Crystal record: Ti3Nb2Cr3N8 (Pm)

The starting structure is that of TiN (Fm-3m), with 3/8 of the Ti replaced by Cr and 1/4 of the Ti replaced by Nb in one ordered arrangement.

How was it computed?
PBEsol: plane-wave DFT, gave the structure
SevenNet-0: machine-learned potential, relaxed for itself

Computing times, on virtual CPUs of a shared Intel Xeon (Granite Rapids) server
Method | k-points | One run
PBEsol | 6×11×3 | 2.4 min on 8 CPUs
r2SCAN | 6×11×3 | 4.2 min on 4 CPUs
SevenNet-0 | n/a | under 1 s on 1 CPU
One run is the wall time to compute the 16-atom cell from scratch, at fixed geometry with those k-points, plus any analysis of its bands, orbitals and charges, which differs between methods.

Bulk Ti3Nb2Cr3N8 was computed with parallel spins. At its relaxed geometry under PBEsol, the lower of two antiparallel starts ends about 30 meV per magnetic atom higher, and no other order was tried. The k-mesh alone can make changes of about 3% in the density of states, so its trend here is hardly resolved.

Where are the atoms?
Monoclinic, Pm (No. 6), with a = 5.217 Å, b = 2.989 Å, c = 9.685 Å, β = 100.5°
N 1a (0.621, 0, 0.864), 1b (0.378, 1/2, 0.631), 1a (0.122, 0, 0.382), 1b (0.850, 1/2, 0.131), 1b (0.122, 1/2, 0.863), 1a (0.877, 0, 0.632), 1b (0.630, 1/2, 0.379), 1a (0.403, 0, 0.121)
Ti 1a (0.507, 0, 0.510), 1b (0.499, 1/2, 0.992), 1b (0.001, 1/2, 0.507)
Cr 1b (0.747, 1/2, 0.741), 1a (0.247, 0, 0.743), 1a (0.750, 0, 0.262)
Nb 1a (0.002, 0, 0.001), 1b (0.244, 1/2, 0.241)

What is known of its stability?
At 0 K, SevenNet-0 finds it unstable, with imaginary vibration in a supercell of 64 atoms (down to 50i cm⁻¹).

What does the calculation predict?
Method | Formation energy (eV/atom) | Spin moment per atom (μB) | Volume per atom (Å³) | Bulk modulus (GPa)
PBEsol | −1.201 | 0.38 | 9.28 | n/a
SevenNet-0 | −1.034 | n/a | 9.80 | 188

It has no band gap in PBEsol, and the states at the Fermi level are mainly Cr d, Ti d and Nb d. The hybrid HSE06 in a DFT program has no result, as its electronic state failed the program's own checks.